Relaxed structures: Nb3Si2

Films of Nb3Si2 with (100) faces were cut to different thicknesses. Each has the bulk's composition, and bare surfaces. The in-plane lattice was held at the bulk's, and all atoms relaxed.

The (100) surface of Nb3Si2 (P4/mbm), 6.7 Å film, relaxed in r2SCAN:
10
Lattice="6.7282 0 0 0 3.5088 0 0 0 18.6422" pbc="T T F"
Si 2.522 0 6.719
Nb 4.601 1.754 6.733
Nb 6.698 0 7.605
Si 4.166 0 8.531
Nb 2.197 1.754 8.817
Nb 5.561 1.754 9.825
Si 0.802 0 10.111
Nb 3.334 0 11.038
Si 5.886 0 11.923
Nb 1.237 1.754 11.909

The (100) surface of Nb3Si2 (P4/mbm), 6.7 Å film, relaxed in PBEsol:
10
Lattice="6.7018 0 0 0 3.4756 0 0 0 18.6422" pbc="T T F"
Si 2.513 0 6.714
Nb 4.595 1.738 6.75
Nb 6.667 0 7.616
Si 4.146 0 8.542
Nb 2.184 1.738 8.814
Nb 5.535 1.738 9.829
Si 0.795 0 10.1
Nb 3.316 0 11.026
Si 5.864 0 11.928
Nb 1.244 1.738 11.892

The (100) surface of Nb3Si2 (P4/mbm), 10.1 Å film, relaxed in r2SCAN:
15
Lattice="6.7282 0 0 0 3.5088 0 0 0 21.9931" pbc="T T F"
Si 2.556 0 6.707
Nb 4.668 1.754 6.711
Nb 0.022 0 7.593
Si 4.225 0 8.484
Nb 2.245 1.754 8.833
Nb 5.577 1.754 9.853
Si 0.835 0 10.12
Nb 3.364 0 10.997
Si 5.893 0 11.873
Nb 1.151 1.754 12.14
Nb 4.484 1.754 13.16
Si 2.503 0 13.509
Nb 6.706 0 14.4
Si 4.173 0 15.286
Nb 2.061 1.754 15.282

The (100) surface of Nb3Si2 (P4/mbm), 10.1 Å film, relaxed in PBEsol:
15
Lattice="6.7018 0 0 0 3.4756 0 0 0 21.9931" pbc="T T F"
Si 2.554 0 6.708
Nb 4.668 1.738 6.736
Nb 0.022 0 7.617
Si 4.207 0 8.504
Nb 2.232 1.738 8.832
Nb 5.558 1.738 9.856
Si 0.839 0 10.123
Nb 3.351 0 10.997
Si 5.863 0 11.87
Nb 1.143 1.738 12.137
Nb 4.47 1.738 13.161
Si 2.495 0 13.489
Nb 6.68 0 14.376
Si 4.147 0 15.285
Nb 2.034 1.738 15.257

The (100) surface of Nb3Si2 (P4/mbm), 13.4 Å film, relaxed in r2SCAN:
20
Lattice="6.7282 0 0 0 3.5088 0 0 0 25.344" pbc="T T F"
Si 2.528 0 6.711
Nb 4.643 1.754 6.706
Nb 6.723 0 7.582
Si 4.204 0 8.475
Nb 2.23 1.754 8.847
Nb 5.551 1.754 9.849
Si 0.808 0 10.105
Nb 3.334 0 10.982
Si 5.852 0 11.844
Nb 1.132 1.754 12.141
Nb 4.496 1.754 13.203
Si 2.488 0 13.5
Nb 6.698 0 14.362
Si 4.172 0 15.239
Nb 2.187 1.754 15.495
Nb 5.594 1.754 16.497
Si 0.839 0 16.869
Nb 3.359 0 17.762
Si 5.893 0 18.633
Nb 1.278 1.754 18.638

The (100) surface of Nb3Si2 (P4/mbm), 13.4 Å film, relaxed in PBEsol:
20
Lattice="6.7018 0 0 0 3.4756 0 0 0 25.344" pbc="T T F"
Si 2.525 0 6.717
Nb 4.639 1.738 6.737
Nb 6.694 0 7.613
Si 4.183 0 8.503
Nb 2.214 1.738 8.847
Nb 5.53 1.738 9.859
Si 0.81 0 10.114
Nb 3.318 0 10.991
Si 5.823 0 11.851
Nb 1.124 1.738 12.142
Nb 4.475 1.738 13.202
Si 2.472 0 13.493
Nb 6.669 0 14.353
Si 4.16 0 15.23
Nb 2.179 1.738 15.485
Nb 5.565 1.738 16.497
Si 0.832 0 16.842
Nb 3.343 0 17.731
Si 5.876 0 18.627
Nb 1.288 1.738 18.607

The (100) surface of Nb3Si2 (P4/mbm), 16.8 Å film, relaxed in r2SCAN:
25
Lattice="6.7282 0 0 0 3.5088 0 0 0 28.695" pbc="T T F"
Si 2.565 0 6.704
Nb 4.678 1.754 6.7
Nb 0.028 0 7.571
Si 4.237 0 8.471
Nb 2.26 1.754 8.834
Nb 5.588 1.754 9.841
Si 0.84 0 10.098
Nb 3.363 0 10.975
Si 5.882 0 11.834
Nb 1.162 1.754 12.136
Nb 4.532 1.754 13.196
Si 2.513 0 13.487
Nb 0 0 14.347
Si 4.215 0 15.208
Nb 2.196 1.754 15.499
Nb 5.566 1.754 16.559
Si 0.846 0 16.861
Nb 3.365 0 17.72
Si 5.888 0 18.597
Nb 1.14 1.754 18.854
Nb 4.468 1.754 19.861
Si 2.491 0 20.224
Nb 6.7 0 21.124
Si 4.164 0 21.991
Nb 2.05 1.754 21.995

The (100) surface of Nb3Si2 (P4/mbm), 16.8 Å film, relaxed in PBEsol:
25
Lattice="6.7018 0 0 0 3.4756 0 0 0 28.695" pbc="T T F"
Si 2.563 0 6.716
Nb 4.677 1.738 6.739
Nb 0.027 0 7.61
Si 4.216 0 8.506
Nb 2.244 1.738 8.842
Nb 5.568 1.738 9.857
Si 0.844 0 10.116
Nb 3.348 0 10.991
Si 5.853 0 11.848
Nb 1.151 1.738 12.145
Nb 4.506 1.738 13.199
Si 2.498 0 13.488
Nb 0 0 14.347
Si 4.204 0 15.207
Nb 2.195 1.738 15.496
Nb 5.551 1.738 16.55
Si 0.849 0 16.847
Nb 3.354 0 17.704
Si 5.858 0 18.579
Nb 1.134 1.738 18.838
Nb 4.457 1.738 19.853
Si 2.486 0 20.189
Nb 6.675 0 21.085
Si 4.138 0 21.978
Nb 2.025 1.738 21.956
